Relaxed structures: TiC

Hydrostatic pressure was applied to TiC. The atoms and the lattice relaxed at each pressure.

TiC (Fm-3m), at 3 GPa, relaxed in AM05 (VASP):
{"group": "Fm-3m", "cell": {"a": 4.277}, "sites": [["C", "4b", 0, 0, 0.5], ["Ti", "4a", 0, 0, 0]]}

TiC (Fm-3m), at 3 GPa, relaxed in LDA (CP2K):
{"group": "Fm-3m", "cell": {"a": 4.242}, "sites": [["C", "4b", 0, 0, 0.5], ["Ti", "4a", 0, 0, 0]]}

TiC (Fm-3m), at 6 GPa, relaxed in AM05 (VASP):
{"group": "Fm-3m", "cell": {"a": 4.262}, "sites": [["C", "4b", 0, 0, 0.5], ["Ti", "4a", 0, 0, 0]]}

TiC (Fm-3m), at 6 GPa, relaxed in LDA (CP2K):
{"group": "Fm-3m", "cell": {"a": 4.229}, "sites": [["C", "4b", 0, 0, 0.5], ["Ti", "4a", 0, 0, 0]]}

TiC (Fm-3m), at 9 GPa, relaxed in PBEsol (our DFT code):
{"group": "Fm-3m", "cell": {"a": 4.248}, "sites": [["C", "4b", 0, 0, 0.5], ["Ti", "4a", 0, 0, 0]]}

TiC (Fm-3m), at 9 GPa, relaxed in AM05 (VASP):
{"group": "Fm-3m", "cell": {"a": 4.248}, "sites": [["C", "4b", 0, 0, 0.5], ["Ti", "4a", 0, 0, 0]]}

TiC (Fm-3m), at 9 GPa, relaxed in LDA (CP2K):
{"group": "Fm-3m", "cell": {"a": 4.215}, "sites": [["C", "4b", 0, 0, 0.5], ["Ti", "4a", 0, 0, 0]]}
